Relaxed structures: Ca4AsSe2Cl

In Ca4AsSe2Cl, every As atom was replaced by P, Sb or Bi. Each began in the structure of Ca4AsSe2Cl, and the atoms and the lattice relaxed within its symmetry.

Ca4AsSe2Cl (I4/mmm), relaxed in PBEsol (GPAW):
{"group": "I4/mmm", "cell": {"a": 5.838, "c": 11.869}, "sites": [["As", "2a", 0, 0, 0], ["Ca", "4c", 0, 0.5, 0], ["Ca", "4e", 0, 0, 0.238], ["Cl", "2b", 0, 0, 0.5], ["Se", "4d", 0, 0.5, 0.25]]}

Ca4AsSe2Cl (I4/mmm), relaxed in BLYP (VASP):
{"group": "I4/mmm", "cell": {"a": 5.982, "c": 12.327}, "sites": [["As", "2a", 0, 0, 0], ["Ca", "4c", 0, 0.5, 0], ["Ca", "4e", 0, 0, 0.2321], ["Cl", "2b", 0, 0, 0.5], ["Se", "4d", 0, 0.5, 0.25]]}

Ca4AsSe2Cl (I4/mmm), relaxed in TPSS (VASP):
{"group": "I4/mmm", "cell": {"a": 5.905, "c": 12.032}, "sites": [["As", "2a", 0, 0, 0], ["Ca", "4c", 0, 0.5, 0], ["Ca", "4e", 0, 0, 0.2369], ["Cl", "2b", 0, 0, 0.5], ["Se", "4d", 0, 0.5, 0.25]]}

Ca4AsSe2Cl (I4/mmm), relaxed in SCAN+rVV10 (VASP):
{"group": "I4/mmm", "cell": {"a": 5.875, "c": 11.955}, "sites": [["As", "2a", 0, 0, 0], ["Ca", "4c", 0, 0.5, 0], ["Ca", "4e", 0, 0, 0.2368], ["Cl", "2b", 0, 0, 0.5], ["Se", "4d", 0, 0.5, 0.25]]}

Ca4AsSe2Cl (I4/mmm), relaxed in B1WC (VASP):
{"group": "I4/mmm", "cell": {"a": 5.838, "c": 11.893}, "sites": [["As", "2a", 0, 0, 0], ["Ca", "4c", 0, 0.5, 0], ["Ca", "4e", 0, 0, 0.2372], ["Cl", "2b", 0, 0, 0.5], ["Se", "4d", 0, 0.5, 0.25]]}

Ca4AsSe2Cl (I4/mmm), relaxed in LDA (SIESTA):
{"group": "I4/mmm", "cell": {"a": 5.758, "c": 11.655}, "sites": [["As", "2a", 0, 0, 0], ["Ca", "4c", 0, 0.5, 0], ["Ca", "4e", 0, 0, 0.2395], ["Cl", "2b", 0, 0, 0.5], ["Se", "4d", 0, 0.5, 0.25]]}

Ca4PSe2Cl (I4/mmm), relaxed in PBEsol (GPAW):
{"group": "I4/mmm", "cell": {"a": 5.79, "c": 11.836}, "sites": [["Ca", "4c", 0, 0.5, 0], ["Ca", "4e", 0, 0, 0.2329], ["Cl", "2b", 0, 0, 0.5], ["P", "2a", 0, 0, 0], ["Se", "4d", 0, 0.5, 0.25]]}

Ca4PSe2Cl (I4/mmm), relaxed in r2SCAN (VASP):
{"group": "I4/mmm", "cell": {"a": 5.852, "c": 11.99}, "sites": [["Ca", "4c", 0, 0.5, 0], ["Ca", "4e", 0, 0, 0.2315], ["Cl", "2b", 0, 0, 0.5], ["P", "2a", 0, 0, 0], ["Se", "4d", 0, 0.5, 0.25]]}

Ca4PSe2Cl (I4/mmm), relaxed in BLYP (VASP):
{"group": "I4/mmm", "cell": {"a": 5.927, "c": 12.295}, "sites": [["Ca", "4c", 0, 0.5, 0], ["Ca", "4e", 0, 0, 0.2265], ["Cl", "2b", 0, 0, 0.5], ["P", "2a", 0, 0, 0], ["Se", "4d", 0, 0.5, 0.25]]}

Ca4PSe2Cl (I4/mmm), relaxed in SCAN+rVV10 (VASP):
{"group": "I4/mmm", "cell": {"a": 5.835, "c": 11.9}, "sites": [["Ca", "4c", 0, 0.5, 0], ["Ca", "4e", 0, 0, 0.2329], ["Cl", "2b", 0, 0, 0.5], ["P", "2a", 0, 0, 0], ["Se", "4d", 0, 0.5, 0.25]]}

Ca4SbSe2Cl (I4/mmm), relaxed in PBEsol (GPAW):
{"group": "I4/mmm", "cell": {"a": 5.978, "c": 11.981}, "sites": [["Ca", "4c", 0, 0.5, 0], ["Ca", "4e", 0, 0, 0.2498], ["Cl", "2b", 0, 0, 0.5], ["Sb", "2a", 0, 0, 0], ["Se", "4d", 0, 0.5, 0.25]]}

Ca4SbSe2Cl (I4/mmm), relaxed in r2SCAN (VASP):
{"group": "I4/mmm", "cell": {"a": 6.049, "c": 12.15}, "sites": [["Ca", "4c", 0, 0.5, 0], ["Ca", "4e", 0, 0, 0.2486], ["Cl", "2b", 0, 0, 0.5], ["Sb", "2a", 0, 0, 0], ["Se", "4d", 0, 0.5, 0.25]]}

Ca4SbSe2Cl (I4/mmm), relaxed in BLYP (VASP):
{"group": "I4/mmm", "cell": {"a": 6.14, "c": 12.422}, "sites": [["Ca", "4c", 0, 0.5, 0], ["Ca", "4e", 0, 0, 0.2452], ["Cl", "2b", 0, 0, 0.5], ["Sb", "2a", 0, 0, 0], ["Se", "4d", 0, 0.5, 0.25]]}

Ca4SbSe2Cl (I4/mmm), relaxed in SCAN+rVV10 (VASP):
{"group": "I4/mmm", "cell": {"a": 6.021, "c": 12.078}, "sites": [["Ca", "4c", 0, 0.5, 0], ["Ca", "4e", 0, 0, 0.2491], ["Cl", "2b", 0, 0, 0.5], ["Sb", "2a", 0, 0, 0], ["Se", "4d", 0, 0.5, 0.25]]}

Ca4BiSe2Cl (I4/mmm), relaxed in PBEsol (GPAW):
{"group": "I4/mmm", "cell": {"a": 6.023, "c": 12.013}, "sites": [["Bi", "2a", 0, 0, 0], ["Ca", "4c", 0, 0.5, 0], ["Ca", "4e", 0, 0, 0.2528], ["Cl", "2b", 0, 0, 0.5], ["Se", "4d", 0, 0.5, 0.25]]}

Ca4BiSe2Cl (I4/mmm), relaxed in BLYP (VASP):
{"group": "I4/mmm", "cell": {"a": 6.193, "c": 12.445}, "sites": [["Bi", "2a", 0, 0, 0], ["Ca", "4c", 0, 0.5, 0], ["Ca", "4e", 0, 0, 0.2487], ["Cl", "2b", 0, 0, 0.5], ["Se", "4d", 0, 0.5, 0.25]]}

Ca4BiSe2Cl (I4/mmm), relaxed in TPSS (VASP):
{"group": "I4/mmm", "cell": {"a": 6.096, "c": 12.172}, "sites": [["Bi", "2a", 0, 0, 0], ["Ca", "4c", 0, 0.5, 0], ["Ca", "4e", 0, 0, 0.2523], ["Cl", "2b", 0, 0, 0.5], ["Se", "4d", 0, 0.5, 0.25]]}

Ca4BiSe2Cl (I4/mmm), relaxed in SCAN+rVV10 (VASP):
{"group": "I4/mmm", "cell": {"a": 6.051, "c": 12.078}, "sites": [["Bi", "2a", 0, 0, 0], ["Ca", "4c", 0, 0.5, 0], ["Ca", "4e", 0, 0, 0.2526], ["Cl", "2b", 0, 0, 0.5], ["Se", "4d", 0, 0.5, 0.25]]}

Ca4BiSe2Cl (I4/mmm), relaxed in B1WC (VASP):
{"group": "I4/mmm", "cell": {"a": 6.026, "c": 12.037}, "sites": [["Bi", "2a", 0, 0, 0], ["Ca", "4c", 0, 0.5, 0], ["Ca", "4e", 0, 0, 0.2522], ["Cl", "2b", 0, 0, 0.5], ["Se", "4d", 0, 0.5, 0.25]]}

Ca4BiSe2Cl (I4/mmm), relaxed in LDA (SIESTA):
{"group": "I4/mmm", "cell": {"a": 5.939, "c": 11.828}, "sites": [["Bi", "2a", 0, 0, 0], ["Ca", "4c", 0, 0.5, 0], ["Ca", "4e", 0, 0, 0.2538], ["Cl", "2b", 0, 0, 0.5], ["Se", "4d", 0, 0.5, 0.25]]}

Ca4SbSe2Cl (I4/mmm), held on the lattice of Ca4AsSe2Cl, relaxed in HSE06 (VASP):
{"group": "I4/mmm", "cell": {"a": 5.898, "c": 12.073}, "sites": [["Ca", "4c", 0, 0.5, 0], ["Ca", "4e", 0, 0, 0.249], ["Cl", "2b", 0, 0, 0.5], ["Sb", "2a", 0, 0, 0], ["Se", "4d", 0, 0.5, 0.25]]}

Ca4SbSe2Cl (I4/mmm), held on the lattice of Ca4AsSe2Cl, relaxed in PBEsol (GPAW):
{"group": "I4/mmm", "cell": {"a": 5.838, "c": 11.868}, "sites": [["Ca", "4c", 0, 0.5, 0], ["Ca", "4e", 0, 0, 0.2508], ["Cl", "2b", 0, 0, 0.5], ["Sb", "2a", 0, 0, 0], ["Se", "4d", 0, 0.5, 0.25]]}

Ca4SbSe2Cl (I4/mmm), held on the lattice of Ca4AsSe2Cl, relaxed in r2SCAN (VASP):
{"group": "I4/mmm", "cell": {"a": 5.899, "c": 12.027}, "sites": [["Ca", "4c", 0, 0.5, 0], ["Ca", "4e", 0, 0, 0.2497], ["Cl", "2b", 0, 0, 0.5], ["Sb", "2a", 0, 0, 0], ["Se", "4d", 0, 0.5, 0.25]]}

Ca4SbSe2Cl (I4/mmm), held on the lattice of Ca4AsSe2Cl, relaxed in BLYP (VASP):
{"group": "I4/mmm", "cell": {"a": 5.982, "c": 12.329}, "sites": [["Ca", "4c", 0, 0.5, 0], ["Ca", "4e", 0, 0, 0.246], ["Cl", "2b", 0, 0, 0.5], ["Sb", "2a", 0, 0, 0], ["Se", "4d", 0, 0.5, 0.25]]}

Ca4SbSe2Cl (I4/mmm), held on the lattice of Ca4AsSe2Cl, relaxed in SCAN+rVV10 (VASP):
{"group": "I4/mmm", "cell": {"a": 5.876, "c": 11.953}, "sites": [["Ca", "4c", 0, 0.5, 0], ["Ca", "4e", 0, 0, 0.2507], ["Cl", "2b", 0, 0, 0.5], ["Sb", "2a", 0, 0, 0], ["Se", "4d", 0, 0.5, 0.25]]}
